Relaxed structures: MnFe3

In MnFe3, every Fe atom was replaced by Co or Ni. Each began in the structure of MnFe3, and the atoms and the lattice relaxed within its symmetry.

MnFe3 (P-6m2), relaxed in r2SCAN (GPAW):
{"group": "P-6m2", "cell": {"a": 2.451, "c": 7.761}, "sites": [["Fe", "1f", "2/3", "1/3", 0.5], ["Fe", "2h", "1/3", "2/3", 0.2502], ["Mn", "1e", "2/3", "1/3", 0]]}

MnNi3 (P-6m2), spin-polarized, relaxed in PBEsol (VASP):
{"group": "P-6m2", "cell": {"a": 2.447, "c": 7.975}, "sites": [["Mn", "1e", "2/3", "1/3", 0], ["Ni", "1f", "2/3", "1/3", 0.5], ["Ni", "2h", "1/3", "2/3", 0.2452]]}

MnNi3 (P-6m2), spin-polarized, relaxed in r2SCAN (GPAW) (doubtful):
{"group": "P-6m2", "cell": {"a": 2.581, "c": 8.01}, "sites": [["Mn", "1e", "2/3", "1/3", 0], ["Ni", "1f", "2/3", "1/3", 0.5], ["Ni", "2h", "1/3", "2/3", 0.2529]]}

MnNi3 (P-6m2), spin-polarized, relaxed in LDA (SIESTA):
{"group": "P-6m2", "cell": {"a": 2.422, "c": 7.87}, "sites": [["Mn", "1e", "2/3", "1/3", 0], ["Ni", "1f", "2/3", "1/3", 0.5], ["Ni", "2h", "1/3", "2/3", 0.2454]]}
